Orthorhombic Nb2SnVS8 from first principles

Nb2SnVS8 was modelled from Ta2WVS8 (Pmm2; itself made from WS2 by substitution) by replacing Ta by Nb, then replacing W by Sn.

Method
We optimised the atoms and lattice with plane-wave r2SCAN+D3(BJ) in our DFT code, keeping the symmetry. We then ran the hybrid HSE06+D3(BJ) (our DFT code) on the result.

Computing times, on virtual CPUs of a shared Intel Xeon server
Method | k-points | One run
r2SCAN+D3(BJ) (our DFT code) | 9×3×5 | 3.6 min on 2 CPUs
r2SCAN+D3(BJ) (VASP) | 9×3×5 | not given
r2SCAN+D3(BJ)-ATM (our DFT code) | 9×3×5 | 3.7 min on 2 CPUs
r2SCAN-L (VASP) | 9×3×5 | not given
HSE06+D3(BJ) (our DFT code) | 9×3×5 | 9.5 min on 8 CPUs
PBEsol+DMFT (w2dynamics) | 10×6×4 | not given
One run is the wall time to compute the 12-atom cell from scratch, at fixed geometry with those k-points, plus any analysis of its bands, orbitals and charges, which differs between methods. DMFT's k-points and times are for primitive cells, which can have fewer atoms, and one run covers its bands and all the iterations of its loop.

A machine-learned potential finds that this structure, once disturbed, distorts and gains at least 8 meV per atom. Under r2SCAN+D3(BJ), the cell relaxed in another spin state than its last run found. The relaxed state has a net moment of 1.3 μB per cell, against 2.5, and lies 0.006 eV per cell lower. r2SCAN+D3(BJ) tends to overstate a metal's moments. The formation energy's elemental references include the S8 molecule. HSE06+D3(BJ) tends to make a metal's bands too wide and its moments too large, so a GGA is often nearer to measurement. The density of states is a broadened average over interpolated bands, and can be 20% or more from the value at the Fermi level itself. The spins were started parallel, and another order may lie lower.

Structure
data_Nb2SnVS8
_symmetry_space_group_name_H-M 'Pmm2'
_symmetry_Int_Tables_number 25
_cell_length_a 3.378
_cell_length_b 12.167
_cell_length_c 5.875
_cell_angle_alpha 90
_cell_angle_beta 90
_cell_angle_gamma 90
loop_
_atom_site_label
_atom_site_fract_x
_atom_site_fract_y
_atom_site_fract_z
S1 0.5 0.3757 0.8428
S2 0.5 0.1301 0.1821
S3 0 0.379 0.3297
S4 0 0.1316 0.6483
V1 0.5 0.5 0.1696
Nb1 0 0 0.3278
Nb2 0 0.5 0.6677
Sn1 0.5 0 0.8292

Properties
Formation energy (eV/atom): r2SCAN+D3(BJ) gives −0.905
Spin moment per atom (μB): r2SCAN+D3(BJ) gives 0.21, HSE06+D3(BJ) gives 0.09
Volume per atom (Å³): r2SCAN+D3(BJ) gives 20.12
Density of states within 0.4 eV of E_F (states/eV per atom): r2SCAN+D3(BJ) gives 0.32, HSE06+D3(BJ) gives 0.13

It has no band gap in r2SCAN+D3(BJ). It has none in HSE06+D3(BJ) either. With 12×4×7 k-points in place of 9×3×5, r2SCAN+D3(BJ) gives a spin moment per atom of 0.11 μB. LDA in the program GPAW disagrees on the density of states within 0.4 eV of E_F, giving 0.59 states/eV per atom. Local-orbital LDA in the program SIESTA disagrees on the density of states within 0.4 eV of E_F, giving 0.56 states/eV per atom. Dynamical mean-field theory (PBEsol+DMFT in w2dynamics; U = 3 eV and J = 0.48 eV on Nb d; U = 4.9 eV and J = 0.64 eV on V d; a static U of 3 eV on S p) describes the paramagnet at 600 K. Such results depend on U and J, and some true Mott insulators stay metals. The paramagnet is a metal whose quasiparticles are damped, so its mass enhancement is rough. It has a mass enhancement of 1.6 and unscreened d moments of up to 0.9 μB.